Relaxed structures from a DFT study of Cr on Ga's site in GaSb (F-43m)

They can include metastable forms and reference structures, such as a clean host or a free molecule. Learned potentials proposed many of the starting structures, and made any amorphous part.

A periodic cell (CrGa26Sb27, charge +1, net moment 2 μB), relaxed in r2SCAN+rVV10:
54
Lattice="9.157 0 -9.157 0 9.157 -9.157 9.157 9.157 0" pbc="T T T"
Sb 10.608 10.647 -16.859
Sb 13.713 13.71 -16.784
Sb 16.729 16.765 -16.718
Ga 12.196 9.194 -15.275
Ga 9.174 6.1 -15.228
Sb 10.688 13.711 -13.757
Sb 10.69 7.649 -13.733
Sb 7.632 10.69 -13.717
Sb 13.732 10.707 -13.738
Sb 16.781 13.716 -13.719
Sb 13.733 16.761 -13.735
Ga 6.114 6.105 -12.198
Ga 9.157 9.156 -12.201
Ga 15.271 9.193 -12.198
Ga 12.201 12.212 -12.201
Sb 10.69 4.598 -10.688
Sb 7.633 7.632 -10.68
Sb 13.737 7.648 -10.684
Sb 4.597 10.69 -10.681
Sb 10.681 10.684 -10.681
Sb 7.643 13.746 -10.671
Sb 13.752 13.716 -10.688
Sb 10.749 16.762 -10.747
Sb 16.844 10.67 -10.626
Ga 9.158 6.108 -9.156
Ga 15.237 6.099 -9.165
Ga 6.113 9.156 -9.155
Ga 12.203 9.156 -9.155
Ga 9.159 12.206 -9.155
Cr 9.143 18.153 -9.174
Ga 6.114 3.059 -9.123
Ga 3.082 6.101 -9.136
Sb 7.626 4.599 -7.622
Sb 4.582 7.649 -7.623
Sb 10.68 7.632 -7.633
Sb 7.633 10.684 -7.632
Sb 13.721 10.687 -7.631
Sb 10.675 13.743 -7.637
Ga 6.071 0.046 -6.065
Ga 9.133 3.05 -6.116
Ga 3.048 3.075 -6.107
Ga 6.098 6.124 -6.087
Ga 12.2 6.102 -6.115
Ga 9.158 9.157 -6.109
Ga 6.113 12.212 -6.112
Sb 4.579 4.58 -4.578
Sb 7.631 7.648 -4.575
Sb 10.682 10.688 -4.591
Ga 3.09 0.047 -3.084
Ga 3.067 6.123 -3.06
Ga 9.151 6.095 -3.08
Ga 0.028 3.06 -3.043
Ga 6.114 3.08 -3.043
Ga 3.038 3.047 -0.026

A periodic cell (CrGa26Sb27, charge +1, net moment 4 μB), relaxed in r2SCAN+rVV10:
54
Lattice="9.157 0 -9.157 0 9.157 -9.157 9.157 9.157 0" pbc="T T T"
Ga 12.196 12.189 -18.287
Sb 10.708 10.606 -16.757
Sb 13.725 13.717 -16.789
Sb 16.754 16.797 -16.765
Ga 9.185 12.191 -15.271
Ga 15.264 12.226 -15.263
Ga 9.143 6.131 -15.249
Ga 12.245 9.176 -15.225
Sb 10.687 7.628 -13.728
Sb 7.631 10.69 -13.728
Sb 13.736 10.696 -13.735
Sb 10.684 13.718 -13.746
Sb 16.788 13.719 -13.723
Sb 13.737 16.765 -13.733
Ga 6.114 6.109 -12.197
Ga 12.2 6.104 -12.199
Ga 9.157 9.17 -12.208
Ga 15.224 9.17 -12.247
Ga 12.209 12.226 -12.206
Ga 18.297 12.19 -12.192
Sb 10.678 4.546 -10.674
Sb 7.636 7.629 -10.677
Sb 13.726 7.626 -10.686
Sb 16.758 10.598 -10.713
Sb 4.585 10.689 -10.682
Sb 10.681 10.685 -10.681
Sb 13.747 13.718 -10.679
Sb 7.639 13.761 -10.677
Sb 10.706 16.793 -10.719
Ga 3.061 6.13 -9.165
Ga 9.157 6.1 -9.156
Ga 6.106 9.17 -9.155
Ga 12.208 9.17 -9.156
Ga 9.157 12.233 -9.157
Ga 15.279 12.189 -9.169
Cr 9.16 18.3 -9.16
Ga 15.249 6.125 -9.143
Sb 7.64 4.547 -7.633
Sb 4.586 7.627 -7.626
Sb 10.679 7.626 -7.634
Sb 7.633 10.685 -7.632
Sb 13.725 10.69 -7.628
Sb 10.674 13.76 -7.636
Ga 6.084 0.035 -6.082
Ga 3.042 3.087 -6.111
Ga 6.114 6.104 -6.112
Ga 12.205 6.109 -6.111
Ga 9.158 9.17 -6.105
Sb 4.579 4.577 -4.577
Sb 7.627 7.627 -4.587
Sb 10.684 10.688 -4.585
Ga 3.076 0.034 -3.072
Ga 9.174 6.123 -3.07
Ga 6.117 3.084 -3.039

A periodic cell (CrGa26Sb27, charge -1, net moment 4 μB), relaxed in r2SCAN+rVV10:
54
Lattice="9.157 0 -9.157 0 9.157 -9.157 9.157 9.157 0" pbc="T T T"
Ga 12.197 12.211 -18.273
Ga 15.264 15.256 -18.293
Sb 10.656 10.675 -16.804
Sb 13.729 13.737 -16.785
Sb 16.814 16.743 -16.796
Ga 6.139 9.156 -15.288
Ga 12.193 9.212 -15.273
Ga 9.195 12.216 -15.267
Ga 15.253 12.211 -15.256
Ga 12.218 15.269 -15.254
Ga 18.302 15.248 -15.249
Sb 10.692 7.633 -13.75
Sb 7.641 10.691 -13.742
Sb 13.733 10.681 -13.738
Sb 10.688 13.737 -13.741
Sb 16.779 13.738 -13.73
Sb 13.734 16.816 -13.736
Ga 12.214 6.118 -12.202
Ga 9.164 9.149 -12.219
Ga 15.275 9.215 -12.198
Ga 6.103 12.202 -12.206
Ga 12.216 12.211 -12.216
Ga 18.281 12.225 -12.205
Ga 9.175 15.25 -12.214
Ga 15.254 15.272 -12.215
Sb 10.689 4.575 -10.685
Sb 7.631 7.634 -10.682
Sb 13.76 7.638 -10.687
Sb 4.566 10.688 -10.669
Sb 10.685 10.682 -10.685
Sb 16.803 10.692 -10.676
Sb 7.628 13.734 -10.685
Sb 13.741 13.738 -10.688
Sb 10.667 16.74 -10.666
Ga 9.157 6.094 -9.155
Ga 12.22 9.15 -9.162
Ga 9.158 12.21 -9.156
Ga 15.27 12.218 -9.19
Ga 12.214 15.251 -9.169
Cr 9.147 18.289 -9.17
Ga 6.094 9.149 -9.149
Sb 7.627 4.574 -7.624
Sb 4.558 7.635 -7.621
Sb 10.681 7.633 -7.631
Sb 7.628 10.682 -7.629
Sb 13.749 10.686 -7.643
Sb 10.688 13.732 -7.625
Ga 6.107 6.118 -6.102
Ga 9.151 9.15 -6.093
Ga 12.214 12.199 -6.102
Sb 4.579 4.58 -4.577
Sb 7.625 7.636 -4.557
Sb 10.671 10.69 -4.568
Ga 3.021 -0.001 -3.021

A periodic cell (CrGa26Sb27, charge -3), relaxed in r2SCAN+rVV10:
54
Lattice="9.157 0 -9.157 0 9.157 -9.157 9.157 9.157 0" pbc="T T T"
Ga 12.23 12.194 -18.254
Ga 15.349 15.329 -18.248
Sb 16.992 16.987 -17.015
Sb 13.76 13.775 -16.793
Sb 10.73 10.615 -16.744
Ga 18.237 15.326 -15.364
Ga 15.344 18.246 -15.354
Ga 9.224 12.198 -15.252
Ga 15.262 12.231 -15.257
Ga 12.244 15.277 -15.243
Sb 10.681 7.602 -13.766
Sb 7.629 10.686 -13.764
Sb 13.739 10.698 -13.744
Sb 10.7 13.771 -13.727
Sb 16.802 13.768 -13.75
Sb 13.748 16.863 -13.741
Ga 12.192 6.089 -12.199
Ga 9.17 9.157 -12.237
Ga 6.121 12.201 -12.208
Ga 12.23 12.232 -12.218
Ga 18.245 12.164 -12.211
Ga 15.242 15.269 -12.239
Ga 9.241 15.325 -12.148
Ga 12.135 18.249 -12.149
Sb 10.681 4.524 -10.689
Sb 7.638 7.631 -10.69
Sb 13.759 7.608 -10.694
Sb 16.811 10.528 -10.692
Sb 4.562 10.689 -10.701
Sb 10.689 10.688 -10.692
Sb 7.628 13.77 -10.706
Sb 13.742 13.764 -10.675
Sb 10.473 16.986 -10.507
Ga 12.121 15.329 -9.254
Ga 9.166 6.077 -9.166
Ga 6.089 9.159 -9.162
Ga 12.235 9.154 -9.169
Ga 9.159 12.239 -9.166
Ga 15.284 12.154 -9.246
Cr 9.202 0.245 -9.135
Sb 7.64 4.526 -7.652
Sb 4.566 7.599 -7.651
Sb 10.683 7.632 -7.637
Sb 7.632 10.687 -7.636
Sb 13.761 10.689 -7.637
Sb 10.699 13.765 -7.634
Ga 6.126 6.082 -6.135
Ga 3.101 9.14 -6.074
Ga 9.158 9.16 -6.087
Ga 12.208 12.204 -6.128
Sb 4.58 4.575 -4.584
Sb 7.633 7.604 -4.574
Sb 10.697 10.696 -4.571
Ga 6.08 9.161 -3.096

A periodic cell (CrGa26Sb27, charge -3, net moment 4 μB), relaxed in r2SCAN+rVV10:
54
Lattice="9.157 0 -9.157 0 9.157 -9.157 9.157 9.157 0" pbc="T T T"
Ga 12.191 12.193 -18.276
Ga 15.269 15.269 -18.257
Sb 10.642 10.671 -16.828
Sb 13.723 13.728 -16.792
Sb 16.776 16.807 -16.774
Ga 12.179 9.22 -15.29
Ga 9.194 12.191 -15.277
Ga 15.244 12.206 -15.256
Ga 12.202 15.246 -15.265
Ga 18.255 15.263 -15.276
Ga 15.259 18.278 -15.254
Sb 10.685 7.633 -13.765
Sb 7.629 10.691 -13.738
Sb 13.733 10.673 -13.736
Sb 10.673 13.729 -13.745
Sb 16.794 13.726 -13.727
Sb 13.735 16.782 -13.738
Ga 12.21 6.124 -12.206
Ga 9.16 9.146 -12.227
Ga 15.286 9.225 -12.18
Ga 6.12 12.224 -12.192
Ga 12.211 12.207 -12.227
Ga 18.27 12.19 -12.193
Ga 15.259 15.244 -12.215
Ga 9.209 15.273 -12.198
Ga 12.219 18.278 -12.215
Sb 10.693 4.572 -10.69
Sb 7.632 7.635 -10.682
Sb 13.771 7.638 -10.678
Sb 4.574 10.692 -10.683
Sb 10.688 10.685 -10.682
Sb 13.745 13.726 -10.679
Sb 7.644 13.774 -10.668
Sb 10.703 16.804 -10.697
Sb 16.825 10.677 -10.64
Ga 9.154 6.085 -9.159
Ga 6.087 9.147 -9.154
Ga 12.225 9.151 -9.159
Ga 9.156 12.213 -9.158
Ga 15.275 12.194 -9.195
Ga 12.2 15.263 -9.215
Cr 9.158 18.252 -9.164
Sb 7.624 4.574 -7.617
Sb 4.549 7.634 -7.626
Sb 10.683 7.636 -7.629
Sb 7.632 10.686 -7.626
Sb 13.753 10.692 -7.62
Sb 10.682 13.77 -7.634
Ga 6.11 6.127 -6.099
Ga 9.155 9.155 -6.088
Ga 12.196 12.215 -6.117
Sb 4.584 4.587 -4.573
Sb 10.693 10.694 -4.559
Sb 7.636 7.644 -4.541

A periodic cell (CrGa26Sb27, charge -2, net moment 5 μB), relaxed in r2SCAN+rVV10:
54
Lattice="9.157 0 -9.157 0 9.157 -9.157 9.157 9.157 0" pbc="T T T"
Ga 12.183 12.182 -18.277
Ga 15.262 15.269 -18.249
Sb 10.62 10.653 -16.85
Sb 13.713 13.713 -16.796
Sb 16.765 16.799 -16.76
Ga 12.172 9.225 -15.298
Ga 9.193 12.182 -15.287
Ga 12.205 15.239 -15.263
Ga 18.257 15.27 -15.261
Ga 15.248 12.208 -15.248
Ga 15.249 18.277 -15.246
Sb 10.68 7.639 -13.761
Sb 10.671 13.713 -13.755
Sb 7.619 10.694 -13.745
Sb 13.73 10.662 -13.74
Sb 16.796 13.718 -13.72
Sb 13.735 16.767 -13.736
Ga 12.21 6.137 -12.199
Ga 9.155 9.159 -12.224
Ga 15.292 9.229 -12.177
Ga 6.123 12.233 -12.191
Ga 12.221 12.209 -12.224
Ga 18.28 12.19 -12.186
Ga 15.266 15.242 -12.206
Ga 9.22 15.27 -12.205
Ga 12.226 18.277 -12.22
Sb 10.691 4.575 -10.69
Sb 7.63 7.633 -10.683
Sb 13.766 7.644 -10.673
Sb 4.571 10.694 -10.693
Sb 10.682 10.686 -10.683
Sb 13.752 13.717 -10.677
Sb 7.64 13.782 -10.672
Sb 10.716 16.795 -10.706
Sb 16.833 10.674 -10.635
Ga 9.157 6.089 -9.155
Ga 6.09 9.158 -9.157
Ga 12.225 9.162 -9.151
Ga 9.16 12.227 -9.154
Ga 15.282 12.191 -9.189
Ga 12.214 15.268 -9.213
Cr 9.144 18.21 -9.177
Sb 7.622 4.575 -7.621
Sb 4.554 7.638 -7.631
Sb 10.682 7.633 -7.63
Sb 7.632 10.686 -7.631
Sb 13.747 10.696 -7.617
Sb 10.678 13.78 -7.636
Ga 3.041 3.075 -6.114
Ga 6.115 6.137 -6.099
Ga 9.163 9.162 -6.087
Sb 4.58 4.599 -4.574
Sb 10.696 10.695 -4.564
Sb 7.64 7.646 -4.545

A periodic cell (CrGa63Sb64, charge -1, net moment 4 μB), relaxed in r2SCAN+rVV10:
128
Lattice="-12.2093 0 12.2093 0 12.2093 12.2093 -12.2093 12.2093 0" pbc="T T T"
Sb -4.577 4.579 4.577
Sb -7.632 7.636 4.578
Sb -10.682 10.691 4.562
Sb -13.722 13.742 4.558
Ga -6.105 0.001 6.105
Ga -6.104 6.107 6.105
Ga -15.262 9.161 6.102
Ga -9.165 9.168 6.099
Ga -12.208 12.209 6.093
Ga -15.254 15.252 6.095
Sb -7.632 4.579 7.633
Sb -10.684 7.633 7.629
Sb -4.576 7.637 7.633
Sb -13.734 10.689 7.629
Sb -7.627 10.685 7.629
Sb -16.79 13.737 7.631
Sb -10.683 13.737 7.628
Sb -13.736 16.787 7.625
Ga -9.163 6.105 9.164
Ga -18.319 9.162 9.158
Ga -12.212 9.157 9.156
Ga -6.095 9.171 9.168
Ga -15.262 12.208 9.157
Ga -9.153 12.212 9.155
Ga -18.326 15.251 9.166
Ga -12.207 15.263 9.154
Ga -15.261 18.309 9.158
Sb -10.685 4.573 10.684
Sb -13.735 7.633 10.684
Sb -7.628 7.633 10.684
Sb -16.791 10.689 10.686
Sb -10.682 10.686 10.682
Sb -4.553 10.692 10.682
Sb -19.865 13.739 10.698
Sb -13.735 13.739 10.683
Sb -7.625 13.737 10.684
Sb -16.795 16.786 10.683
Sb -10.682 16.791 10.683
Sb -13.74 19.839 10.677
Cr -12.213 0.013 12.211
Ga -12.209 6.099 12.21
Ga -15.263 9.157 12.208
Ga -9.155 9.157 12.211
Ga -18.328 12.208 12.212
Ga -12.209 12.209 12.209
Ga -6.089 12.208 12.207
Ga -21.376 15.272 12.249
Ga -15.265 15.262 12.212
Ga -9.153 15.262 12.207
Ga -18.316 18.312 12.215
Ga -12.209 18.32 12.21
Ga -15.261 21.355 12.228
Sb -13.733 4.573 13.735
Sb -16.791 7.633 13.735
Sb -10.683 7.633 13.735
Sb -19.864 10.692 13.737
Sb -13.736 10.686 13.737
Sb -7.628 10.69 13.733
Sb -22.895 13.746 13.742
Sb -16.791 13.736 13.735
Sb -10.683 13.739 13.736
Sb -4.553 13.741 13.722
Sb -19.835 16.8 13.739
Sb -13.736 16.791 13.736
Sb -7.624 16.787 13.736
Sb -16.799 19.834 13.735
Sb -10.678 19.84 13.741
Sb -13.699 22.844 13.711
Ga -15.218 24.401 15.222
Ga -15.256 6.105 15.255
Ga -18.323 9.17 15.251
Ga -12.207 9.157 15.263
Ga -6.1 9.163 15.261
Ga -15.264 12.212 15.265
Ga -9.156 12.208 15.262
Ga -21.376 12.257 15.257
Ga -24.378 15.279 15.261
Ga -18.318 15.263 15.267
Ga -12.212 15.262 15.265
Ga -6.092 15.251 15.253
Ga -21.359 18.321 15.268
Ga -15.266 18.317 15.265
Ga -9.157 18.31 15.261
Ga -12.225 21.349 15.273
Sb -13.735 7.633 16.79
Sb -16.791 10.684 16.79
Sb -10.684 10.689 16.79
Sb -19.832 13.735 16.796
Sb -13.734 13.737 16.793
Sb -7.629 13.737 16.788
Sb -22.887 16.805 16.798
Sb -16.789 16.79 16.788
Sb -10.682 16.787 16.794
Sb -13.737 19.831 16.802
Sb -19.835 19.852 16.79
Sb -16.776 22.905 16.777
Ga -15.252 9.17 18.321
Ga -9.155 9.162 18.316
Ga -18.315 12.22 18.313
Ga -12.21 12.209 18.327
Ga -21.361 15.264 18.31
Ga -15.267 15.265 18.318
Ga -9.164 15.252 18.325
Ga -24.414 18.314 18.313
Ga -18.314 18.317 18.314
Ga -12.214 18.314 18.314
Sb -16.797 13.734 19.83
Sb -19.839 16.789 19.84
Sb -13.741 16.805 19.83
Sb -22.89 19.831 19.825
Sb -16.792 19.852 19.838
Sb -13.735 10.691 19.86
Sb -10.695 13.742 19.862
Sb -19.852 22.905 19.852
Ga -15.254 12.26 21.371
Ga -18.309 15.264 21.361
Ga -12.249 15.281 21.366
Ga -21.362 18.317 21.363
Ga -15.268 18.321 21.361
Ga -24.4 21.349 21.356
Ga -21.41 24.4 21.407
Sb -13.733 13.748 22.885
Sb -16.794 16.801 22.889
Sb -19.83 19.835 22.893
Sb -22.932 22.845 22.919
Ga -15.253 15.274 24.378
Ga -18.314 18.314 24.413
Ga -21.366 21.356 24.4

A periodic cell (CrGa63Sb64, net moment 3 μB), relaxed in r2SCAN+rVV10:
128
Lattice="-12.2093 0 12.2093 0 12.2093 12.2093 -12.2093 12.2093 0" pbc="T T T"
Ga -6.098 6.102 0.004
Ga -6.106 3.059 3.049
Ga -9.165 6.119 3.046
Ga -3.059 0.015 3.063
Ga -12.222 9.177 3.06
Sb -4.577 4.581 4.577
Sb -7.632 7.636 4.579
Sb -10.675 10.687 4.581
Sb -13.729 13.74 4.583
Ga -6.104 0.015 6.105
Ga -9.162 3.06 6.104
Ga -3.048 3.061 6.107
Ga -12.207 6.103 6.111
Ga -6.106 6.109 6.104
Ga -0.003 6.104 6.1
Ga -15.255 9.158 6.109
Ga -9.158 9.157 6.109
Ga -12.205 12.207 6.105
Ga -6.105 12.207 6.105
Sb -7.633 4.581 7.632
Sb -10.681 7.628 7.636
Sb -4.579 7.636 7.631
Sb -13.731 10.686 7.636
Sb -7.63 10.686 7.629
Sb -16.784 13.742 7.635
Sb -10.68 13.739 7.629
Sb -13.733 16.795 7.637
Ga -9.148 0.014 9.149
Ga -6.104 3.06 9.162
Ga -15.263 6.104 9.156
Ga -9.17 6.089 9.168
Ga -3.046 6.119 9.164
Ga -18.311 9.16 9.165
Ga -12.208 9.153 9.161
Ga -6.11 9.156 9.157
Ga -15.258 12.211 9.161
Ga -9.154 12.212 9.156
Ga -12.205 15.264 9.159
Ga -9.16 18.323 9.163
Sb -10.694 4.547 10.693
Sb -13.734 7.628 10.685
Sb -7.637 7.628 10.681
Sb -16.783 10.687 10.689
Sb -10.681 10.687 10.682
Sb -4.58 10.688 10.672
Sb -19.839 13.739 10.69
Sb -13.733 13.741 10.686
Sb -7.628 13.739 10.682
Sb -16.782 16.794 10.686
Sb -10.686 16.796 10.688
Sb -13.732 19.865 10.686
Cr -12.213 0.049 12.21
Ga -12.21 6.093 12.21
Ga -6.11 6.104 12.205
Ga -21.364 9.178 12.197
Ga -15.258 9.153 12.211
Ga -9.159 9.155 12.209
Ga -3.051 9.184 12.219
Ga -18.315 12.207 12.214
Ga -12.209 12.209 12.21
Ga -6.101 12.209 12.207
Ga -21.375 15.239 12.237
Ga -15.26 15.264 12.215
Ga -9.157 15.265 12.207
Ga -12.208 18.332 12.211
Sb -13.725 4.547 13.727
Sb -16.783 7.628 13.739
Sb -10.684 7.628 13.735
Sb -19.84 10.687 13.744
Sb -13.737 10.687 13.738
Sb -7.633 10.688 13.732
Sb -16.79 13.739 13.739
Sb -10.684 13.741 13.735
Sb -4.577 13.74 13.733
Sb -19.84 16.786 13.741
Sb -13.732 16.796 13.734
Sb -7.636 16.795 13.736
Sb -16.79 19.841 13.729
Sb -10.685 19.868 13.735
Sb -13.73 22.919 13.741
Sb -22.848 13.669 13.785
Ga -15.25 6.09 15.25
Ga -18.311 9.157 15.262
Ga -12.21 9.155 15.26
Ga -6.105 9.162 15.256
Ga -21.315 12.22 15.314
Ga -15.263 12.212 15.265
Ga -9.159 12.211 15.26
Ga -24.39 15.241 15.257
Ga -18.31 15.266 15.269
Ga -12.212 15.265 15.262
Ga -21.363 18.316 15.266
Ga -15.256 18.324 15.259
Sb -13.738 7.629 16.783
Sb -16.79 10.686 16.79
Sb -10.687 10.688 16.786
Sb -19.812 13.746 16.817
Sb -13.737 13.74 16.791
Sb -7.633 13.742 16.786
Sb -22.888 16.787 16.79
Sb -16.78 16.797 16.785
Sb -10.684 16.795 16.784
Sb -19.835 19.846 16.792
Sb -13.73 19.837 16.796
Sb -16.791 22.89 16.795
Ga -15.262 9.157 18.309
Ga -9.162 9.16 18.313
Ga -12.213 12.209 18.317
Ga -21.36 15.267 18.319
Ga -15.265 15.266 18.315
Ga -18.313 18.313 18.316
Sb -13.746 10.688 19.839
Sb -16.816 13.745 19.813
Sb -10.687 13.74 19.841
Sb -19.842 16.797 19.849
Sb -13.738 16.789 19.84
Sb -22.9 19.841 19.838
Sb -16.79 19.844 19.84
Sb -19.833 22.889 19.836
Ga -15.312 12.224 21.316
Ga -12.199 9.184 21.366
Ga -12.239 15.243 21.371
Ga -18.313 15.265 21.365
Sb -13.778 13.676 22.846
Sb -16.787 16.788 22.89
Sb -19.833 19.837 22.899
Sb -22.891 22.921 22.896
Ga -15.254 15.241 24.392

A periodic cell (CrGa63Sb64, charge -1, net moment 4 μB), relaxed in r2SCAN+rVV10:
128
Lattice="-12.2093 0 12.2093 0 12.2093 12.2093 -12.2093 12.2093 0" pbc="T T T"
Sb -4.577 4.579 4.578
Sb -7.631 7.634 4.576
Sb -10.68 10.683 4.568
Sb -13.735 13.739 4.563
Ga -12.214 6.107 6.105
Ga -6.104 6.107 6.106
Ga -9.16 9.163 6.102
Ga -12.209 12.214 6.092
Ga -15.256 15.254 6.101
Sb -7.633 4.577 7.633
Sb -10.683 7.63 7.629
Sb -4.576 7.635 7.633
Sb -13.734 10.688 7.627
Sb -7.626 10.682 7.629
Sb -16.793 13.738 7.633
Sb -10.683 13.736 7.628
Sb -13.736 16.791 7.63
Ga -9.161 6.102 9.162
Ga -18.316 9.159 9.155
Ga -12.212 9.159 9.154
Ga -6.097 9.165 9.165
Ga -15.265 12.21 9.157
Ga -9.152 12.213 9.154
Ga -18.327 15.252 9.169
Ga -12.208 15.265 9.156
Ga -15.259 18.318 9.163
Sb -10.683 4.569 10.685
Sb -13.735 7.631 10.683
Sb -7.628 7.63 10.682
Sb -16.794 10.689 10.687
Sb -10.681 10.684 10.681
Sb -4.56 10.686 10.682
Sb -19.867 13.728 10.687
Sb -13.736 13.736 10.684
Sb -7.625 13.735 10.683
Sb -16.792 16.788 10.685
Sb -10.684 16.79 10.685
Sb -13.731 19.851 10.681
Cr -12.176 0.009 12.174
Ga -18.319 6.112 12.205
Ga -12.21 6.099 12.21
Ga -6.105 6.107 12.214
Ga -15.266 9.16 12.208
Ga -9.153 9.159 12.211
Ga -18.331 12.212 12.213
Ga -12.21 12.209 12.21
Ga -6.088 12.213 12.209
Ga -21.386 15.248 12.24
Ga -15.265 15.264 12.213
Ga -9.155 15.264 12.208
Ga -12.212 18.322 12.211
Ga -15.239 21.384 12.231
Sb -13.737 4.574 13.737
Sb -16.793 7.635 13.737
Sb -10.682 7.631 13.735
Sb -19.867 10.685 13.73
Sb -13.738 10.685 13.738
Sb -7.625 10.687 13.733
Sb -16.792 13.735 13.735
Sb -10.684 13.736 13.736
Sb -4.561 13.739 13.735
Sb -19.839 16.789 13.734
Sb -13.736 16.789 13.736
Sb -7.63 16.79 13.736
Sb -16.782 19.843 13.731
Sb -10.682 19.85 13.732
Sb -13.724 22.935 13.727
Sb -22.926 13.746 13.76
Ga -12.227 21.383 15.243
Ga -15.257 6.108 15.257
Ga -18.324 9.172 15.253
Ga -12.207 9.16 15.265
Ga -21.378 12.241 15.255
Ga -15.265 12.215 15.266
Ga -9.155 12.21 15.264
Ga -24.39 15.283 15.277
Ga -18.315 15.265 15.262
Ga -12.213 15.264 15.265
Ga -6.1 15.254 15.256
Ga -21.361 18.318 15.265
Ga -15.262 18.317 15.262
Ga -9.163 18.317 15.259
Ga -18.307 21.371 15.262
Ga -15.259 24.389 15.26
Sb -13.736 7.635 16.792
Sb -16.79 10.685 16.79
Sb -10.685 10.688 16.792
Sb -19.835 13.736 16.79
Sb -13.736 13.736 16.792
Sb -7.633 13.739 16.793
Sb -22.887 16.808 16.804
Sb -16.786 16.787 16.785
Sb -10.685 16.788 16.792
Sb -19.835 19.843 16.785
Sb -13.731 19.843 16.782
Sb -16.795 22.897 16.796
Ga -12.205 6.11 18.317
Ga -15.254 9.17 18.322
Ga -9.153 9.159 18.314
Ga -18.315 12.215 18.314
Ga -12.212 12.211 18.328
Ga -21.363 15.266 18.312
Ga -15.263 15.265 18.315
Ga -9.169 15.252 18.327
Ga -18.312 18.315 18.313
Ga -15.263 21.37 18.309
Ga -18.314 24.414 18.314
Sb -16.79 13.736 19.834
Sb -19.837 16.785 19.839
Sb -13.734 16.788 19.839
Sb -22.887 19.83 19.829
Sb -16.786 19.843 19.837
Sb -19.828 22.891 19.828
Sb -13.73 10.684 19.861
Sb -10.687 13.726 19.866
Ga -15.251 12.241 21.375
Ga -12.237 15.249 21.385
Ga -18.31 15.266 21.364
Ga -21.363 18.314 21.364
Ga -15.265 18.318 21.361
Ga -24.379 21.356 21.359
Ga -21.367 24.369 21.367
Sb -13.759 13.748 22.923
Sb -16.804 16.81 22.89
Sb -19.832 19.832 22.889
Sb -22.882 22.866 22.879
Ga -15.275 15.283 24.389
Ga -21.365 21.357 24.38

A periodic cell (CrGa63Sb64, charge -2, net moment 5 μB), relaxed in r2SCAN+rVV10:
128
Lattice="-12.2093 0 12.2093 0 12.2093 12.2093 -12.2093 12.2093 0" pbc="T T T"
Sb -10.688 10.69 4.55
Sb -4.577 4.58 4.578
Sb -7.632 7.637 4.577
Sb -13.735 13.736 4.552
Ga -6.103 6.111 6.107
Ga -9.172 9.175 6.091
Ga -12.211 12.212 6.085
Ga -15.249 15.254 6.096
Sb -7.631 4.58 7.632
Sb -10.678 7.631 7.627
Sb -4.574 7.639 7.635
Sb -13.735 10.685 7.625
Sb -7.629 10.68 7.63
Sb -16.79 13.741 7.628
Sb -10.684 13.736 7.625
Sb -13.739 16.794 7.631
Ga -9.168 6.099 9.168
Ga -12.212 9.155 9.153
Ga -6.091 9.176 9.173
Ga -15.266 12.208 9.154
Ga -9.153 12.214 9.154
Ga -18.322 15.254 9.17
Ga -12.206 15.268 9.154
Ga -15.245 18.335 9.174
Sb -10.684 4.558 10.685
Sb -13.735 7.626 10.684
Sb -7.627 7.631 10.679
Sb -16.794 10.685 10.684
Sb -10.681 10.682 10.681
Sb -4.548 10.689 10.691
Sb -19.864 13.736 10.683
Sb -13.737 13.739 10.681
Sb -7.624 13.736 10.685
Sb -16.787 16.794 10.679
Sb -10.685 16.796 10.686
Sb -13.729 19.876 10.69
Ga -12.21 6.088 12.21
Ga -15.266 9.154 12.207
Ga -9.153 9.155 12.213
Ga -18.334 12.212 12.209
Ga -12.209 12.211 12.21
Ga -6.083 12.213 12.213
Ga -15.265 15.268 12.213
Ga -9.153 15.268 12.207
Ga -18.318 18.311 12.217
Ga -12.209 18.34 12.211
Cr -12.216 24.394 12.213
Ga -21.382 15.249 12.257
Ga -15.258 21.374 12.268
Sb -13.734 4.556 13.734
Sb -16.791 7.63 13.74
Sb -10.683 7.625 13.736
Sb -19.868 10.689 13.731
Sb -13.737 10.682 13.738
Sb -7.624 10.685 13.736
Sb -22.906 13.72 13.717
Sb -16.793 13.736 13.735
Sb -10.681 13.739 13.738
Sb -4.551 13.737 13.737
Sb -19.835 16.79 13.729
Sb -13.733 16.795 13.734
Sb -7.63 16.794 13.74
Sb -16.801 19.825 13.735
Sb -10.687 19.877 13.732
Sb -13.739 22.896 13.739
Ga -18.327 9.175 15.248
Ga -21.381 12.263 15.247
Ga -24.37 15.247 15.244
Ga -9.172 18.334 15.247
Ga -15.25 6.098 15.251
Ga -12.206 9.154 15.267
Ga -15.265 12.214 15.267
Ga -9.153 12.208 15.267
Ga -18.32 15.266 15.267
Ga -12.212 15.268 15.267
Ga -6.095 15.254 15.251
Ga -21.364 18.305 15.265
Ga -15.268 18.316 15.269
Ga -18.311 21.36 15.268
Ga -12.265 21.377 15.257
Ga -15.26 24.369 15.261
Sb -13.739 7.631 16.792
Sb -16.789 10.68 16.79
Sb -10.683 10.685 16.795
Sb -19.832 13.732 16.795
Sb -13.733 13.735 16.794
Sb -7.627 13.741 16.791
Sb -22.899 16.79 16.793
Sb -16.788 16.785 16.788
Sb -10.679 16.794 16.788
Sb -19.843 19.838 16.786
Sb -13.733 19.828 16.799
Sb -16.799 22.893 16.8
Ga -15.246 9.176 18.329
Ga -18.314 12.218 18.315
Ga -12.206 12.213 18.337
Ga -21.362 15.266 18.308
Ga -15.266 15.265 18.32
Ga -9.169 15.255 18.324
Ga -24.41 18.312 18.312
Ga -18.314 18.313 18.315
Ga -12.218 18.312 18.318
Ga -21.362 21.36 18.318
Ga -15.266 21.36 18.312
Ga -18.314 24.412 18.315
Sb -16.795 13.732 19.833
Sb -19.84 16.785 19.84
Sb -13.73 16.791 19.834
Sb -22.894 19.828 19.831
Sb -16.785 19.838 19.843
Sb -19.829 22.894 19.83
Sb -13.729 10.69 19.871
Sb -10.68 13.737 19.868
Ga -15.248 12.263 21.381
Ga -18.308 15.265 21.362
Ga -12.256 15.25 21.382
Ga -21.359 18.317 21.361
Ga -15.264 18.305 21.365
Ga -24.361 21.379 21.376
Ga -18.317 21.36 21.362
Ga -21.368 24.369 21.372
Sb -13.718 13.722 22.904
Sb -16.792 16.79 22.899
Sb -19.829 19.829 22.895
Sb -22.892 22.903 22.895
Ga -15.244 15.247 24.37
Ga -18.31 18.312 24.411
Ga -21.373 21.379 24.363
